Relaxed structures: Zr2PdSi2

A uniaxial stress strained Zr2PdSi2 along [010]. Positive strain is tensile. Indices refer to the conventional cell of the ordered crystal (Immm). The atoms and the rest of the lattice relaxed, so that the only stress is the imposed one.

Zr2PdSi2 (Immm), relaxed in MS1 (VASP):
{"group": "Immm", "cell": {"a": 3.807, "b": 5.391, "c": 8.242}, "sites": [["Pd", "2b", 0, 0.5, 0.5], ["Si", "4g", 0, 0.2792, 0], ["Zr", "4i", 0, 0, 0.296]]}

Zr2PdSi2 (Immm), +1% uniaxial strain along [010], relaxed in r2SCAN (VASP):
{"group": "Immm", "cell": {"a": 3.796, "b": 5.461, "c": 8.235}, "sites": [["Pd", "2b", 0, 0.5, 0.5], ["Si", "4g", 0, 0.282, 0], ["Zr", "4i", 0, 0, 0.2958]]}

Zr2PdSi2 (Immm), +1% uniaxial strain along [010], relaxed in PBEsol (VASP):
{"group": "Immm", "cell": {"a": 3.777, "b": 5.422, "c": 8.172}, "sites": [["Pd", "2b", 0, 0.5, 0.5], ["Si", "4g", 0, 0.2811, 0], ["Zr", "4i", 0, 0, 0.2956]]}

Zr2PdSi2 (Immm), +1% uniaxial strain along [010], relaxed in MS1 (VASP):
{"group": "Immm", "cell": {"a": 3.792, "b": 5.445, "c": 8.229}, "sites": [["Pd", "2b", 0, 0.5, 0.5], ["Si", "4g", 0, 0.2801, 0], ["Zr", "4i", 0, 0, 0.2955]]}

Zr2PdSi2 (Immm), +2% uniaxial strain along [010], relaxed in r2SCAN (VASP):
{"group": "Immm", "cell": {"a": 3.781, "b": 5.515, "c": 8.222}, "sites": [["Pd", "2b", 0, 0.5, 0.5], ["Si", "4g", 0, 0.2831, 0], ["Zr", "4i", 0, 0, 0.2953]]}

Zr2PdSi2 (Immm), +2% uniaxial strain along [010], relaxed in PBEsol (VASP):
{"group": "Immm", "cell": {"a": 3.762, "b": 5.475, "c": 8.159}, "sites": [["Pd", "2b", 0, 0.5, 0.5], ["Si", "4g", 0, 0.2821, 0], ["Zr", "4i", 0, 0, 0.2951]]}

Zr2PdSi2 (Immm), +2% uniaxial strain along [010], relaxed in MS1 (VASP):
{"group": "Immm", "cell": {"a": 3.778, "b": 5.499, "c": 8.216}, "sites": [["Pd", "2b", 0, 0.5, 0.5], ["Si", "4g", 0, 0.281, 0], ["Zr", "4i", 0, 0, 0.295]]}

Zr2PdSi2 (Immm), +3% uniaxial strain along [010], relaxed in r2SCAN (VASP):
{"group": "Immm", "cell": {"a": 3.768, "b": 5.569, "c": 8.209}, "sites": [["Pd", "2b", 0, 0.5, 0.5], ["Si", "4g", 0, 0.2842, 0], ["Zr", "4i", 0, 0, 0.2948]]}

Zr2PdSi2 (Immm), +3% uniaxial strain along [010], relaxed in PBEsol (VASP):
{"group": "Immm", "cell": {"a": 3.747, "b": 5.529, "c": 8.148}, "sites": [["Pd", "2b", 0, 0.5, 0.5], ["Si", "4g", 0, 0.2832, 0], ["Zr", "4i", 0, 0, 0.2945]]}

Zr2PdSi2 (Immm), +3% uniaxial strain along [010], relaxed in MS1 (VASP):
{"group": "Immm", "cell": {"a": 3.764, "b": 5.553, "c": 8.204}, "sites": [["Pd", "2b", 0, 0.5, 0.5], ["Si", "4g", 0, 0.2819, 0], ["Zr", "4i", 0, 0, 0.2946]]}

Zr2PdSi2 (Immm), +3% uniaxial strain along [010], other dimensions held, relaxed in r2SCAN (VASP):
{"group": "Immm", "cell": {"a": 3.81, "b": 5.569, "c": 8.249}, "sites": [["Pd", "2b", 0, 0.5, 0.5], ["Si", "4g", 0, 0.2831, 0], ["Zr", "4i", 0, 0, 0.2955]]}

Zr2PdSi2 (Immm), +3% uniaxial strain along [010], other dimensions held, relaxed in PBEsol (VASP):
{"group": "Immm", "cell": {"a": 3.792, "b": 5.529, "c": 8.185}, "sites": [["Pd", "2b", 0, 0.5, 0.5], ["Si", "4g", 0, 0.282, 0], ["Zr", "4i", 0, 0, 0.2953]]}

Zr2PdSi2 (Immm), +3% uniaxial strain along [010], other dimensions held, relaxed in MS1 (VASP):
{"group": "Immm", "cell": {"a": 3.807, "b": 5.553, "c": 8.242}, "sites": [["Pd", "2b", 0, 0.5, 0.5], ["Si", "4g", 0, 0.2808, 0], ["Zr", "4i", 0, 0, 0.2953]]}
